Relaxed structures: Fe4Co

Films of Fe4Co with (10-10) faces were cut to different thicknesses. Each has the bulk's composition, and bare surfaces. The in-plane lattice was held at the bulk's, and all atoms relaxed.

Fe4Co (P-3m1), relaxed in PBEsol:
{"group": "P-3m1", "cell": {"a": 2.428, "c": 19.249}, "sites": [["Co", "2d", "1/3", "2/3", 0.6501], ["Fe", "2d", "1/3", "2/3", 0.0501], ["Fe", "2d", "1/3", "2/3", 0.2483], ["Fe", "2d", "1/3", "2/3", 0.4512], ["Fe", "2d", "1/3", "2/3", 0.8502]]}

Fe4Co (P-3m1), relaxed in r2SCAN:
{"group": "P-3m1", "cell": {"a": 2.432, "c": 19.275}, "sites": [["Co", "2d", "1/3", "2/3", 0.6502], ["Fe", "2d", "1/3", "2/3", 0.0502], ["Fe", "2d", "1/3", "2/3", 0.2481], ["Fe", "2d", "1/3", "2/3", 0.4513], ["Fe", "2d", "1/3", "2/3", 0.8503]]}

The (10-10) surface of Fe4Co (P-3m1), 4.2 Å film, spin-polarized, relaxed in PBEsol (doubtful):
20
Lattice="2.428 0 0 0 19.2503 0 0 0 15.8038" pbc="T T F"
Fe 1.214 10.717 6.323
Co 1.214 6.822 6.381
Fe 1.214 2.841 6.469
Fe 1.214 14.426 6.648
Fe 1.214 18.232 6.567
Fe 0 4.866 6.976
Fe 0 0.928 7.149
Fe 0 8.738 7.152
Co 0 12.499 7.338
Fe 0 16.366 7.287
Fe 0 2.884 8.517
Co 0 6.752 8.466
Fe 0 10.513 8.651
Fe 0 18.322 8.655
Fe 0 14.385 8.828
Fe 1.214 1.019 9.236
Fe 1.214 4.825 9.156
Fe 1.214 16.409 9.335
Co 1.214 12.429 9.423
Fe 1.214 8.534 9.48

The (10-10) surface of Fe4Co (P-3m1), 4.2 Å film, spin-polarized, relaxed in r2SCAN (doubtful):
20
Lattice="2.4326 0 0 0 19.2736 0 0 0 15.8038" pbc="T T F"
Fe 1.216 2.746 5.925
Co 1.216 6.796 6.106
Fe 1.216 18.21 6.145
Fe 1.216 10.845 6.277
Fe 1.216 14.399 6.385
Fe 0 4.752 6.879
Fe 0 0.904 7.112
Fe 0 8.76 7.059
Fe 0 16.368 7.36
Co 0 12.588 7.51
Co 0 6.686 8.294
Fe 0 2.906 8.444
Fe 0 10.514 8.745
Fe 0 18.37 8.692
Fe 0 14.522 8.924
Fe 1.216 4.875 9.418
Fe 1.216 8.429 9.527
Fe 1.216 1.064 9.659
Co 1.216 12.477 9.698
Fe 1.216 16.528 9.879

The (10-10) surface of Fe4Co (P-3m1), 6.3 Å film, spin-polarized, relaxed in PBEsol (doubtful):
30
Lattice="2.428 0 0 0 19.2503 0 0 0 17.9066" pbc="T T F"
Fe 1.214 2.869 6.528
Co 1.214 6.759 6.536
Fe 1.214 10.569 6.514
Fe 1.214 14.436 6.507
Fe 1.214 18.299 6.557
Fe 0 0.978 7.186
Fe 0 4.84 7.193
Fe 0 8.665 7.216
Co 0 12.505 7.156
Fe 0 16.359 7.177
Fe 0 2.887 8.613
Fe 0 10.559 8.622
Fe 0 14.486 8.592
Fe 0 18.29 8.626
Co 0 6.724 8.653
Fe 1.214 0.961 9.281
Fe 1.214 4.764 9.315
Fe 1.214 8.691 9.285
Co 1.214 12.526 9.254
Fe 1.214 16.364 9.293
Fe 1.214 2.892 10.729
Fe 1.214 10.585 10.69
Fe 1.214 14.41 10.714
Fe 1.214 18.272 10.721
Co 1.214 6.745 10.751
Fe 0 0.951 11.35
Fe 0 4.814 11.4
Fe 0 8.681 11.393
Co 0 12.492 11.371
Fe 0 16.381 11.378

The (10-10) surface of Fe4Co (P-3m1), 6.3 Å film, spin-polarized, relaxed in r2SCAN (doubtful):
30
Lattice="2.4326 0 0 0 19.2736 0 0 0 17.9066" pbc="T T F"
Fe 1.216 2.815 5.836
Fe 1.216 18.236 5.899
Fe 1.216 10.74 6
Fe 1.216 14.426 6.006
Co 1.216 6.783 6.119
Fe 0 0.904 6.925
Fe 0 4.773 6.885
Fe 0 8.756 6.97
Fe 0 16.351 7.038
Co 0 12.582 7.122
Fe 0 2.852 8.309
Co 0 6.73 8.306
Fe 0 18.309 8.406
Fe 0 10.644 8.471
Fe 0 14.47 8.527
Fe 1.216 4.804 9.38
Fe 1.216 8.629 9.436
Fe 1.216 0.965 9.501
Co 1.216 12.544 9.601
Fe 1.216 16.422 9.597
Co 1.216 6.692 10.784
Fe 1.216 2.923 10.868
Fe 1.216 10.518 10.936
Fe 1.216 14.501 11.022
Fe 1.216 18.369 10.981
Co 0 12.49 11.788
Fe 0 4.848 11.9
Fe 0 8.534 11.907
Fe 0 1.038 12.007
Fe 0 16.459 12.07

The (10-10) surface of Fe4Co (P-3m1), 8.4 Å film, spin-polarized, relaxed in PBEsol (doubtful):
40
Lattice="2.428 0 0 0 19.2503 0 0 0 20.0094" pbc="T T F"
Fe 1.214 2.884 6.512
Co 1.214 6.768 6.515
Fe 1.214 10.58 6.474
Fe 1.214 14.425 6.521
Fe 1.214 18.285 6.549
Fe 0 0.981 7.173
Fe 0 4.851 7.167
Fe 0 8.66 7.202
Co 0 12.488 7.172
Fe 0 16.35 7.178
Fe 0 2.88 8.6
Co 0 6.727 8.612
Fe 0 10.55 8.604
Fe 0 14.475 8.621
Fe 0 18.292 8.606
Fe 1.214 0.965 9.302
Fe 1.214 4.778 9.313
Fe 1.214 8.686 9.316
Co 1.214 12.513 9.261
Fe 1.214 16.368 9.298
Fe 1.214 2.883 10.711
Co 1.214 6.737 10.748
Fe 1.214 10.564 10.694
Fe 1.214 14.472 10.697
Fe 1.214 18.285 10.707
Fe 0 0.958 11.403
Fe 0 4.775 11.389
Fe 0 8.7 11.405
Co 0 12.524 11.398
Fe 0 16.37 11.409
Fe 0 2.901 12.831
Co 0 6.763 12.838
Fe 0 10.59 12.808
Fe 0 14.399 12.842
Fe 0 18.269 12.837
Fe 1.214 0.965 13.46
Fe 1.214 4.825 13.488
Fe 1.214 8.67 13.536
Co 1.214 12.483 13.495
Fe 1.214 16.367 13.498
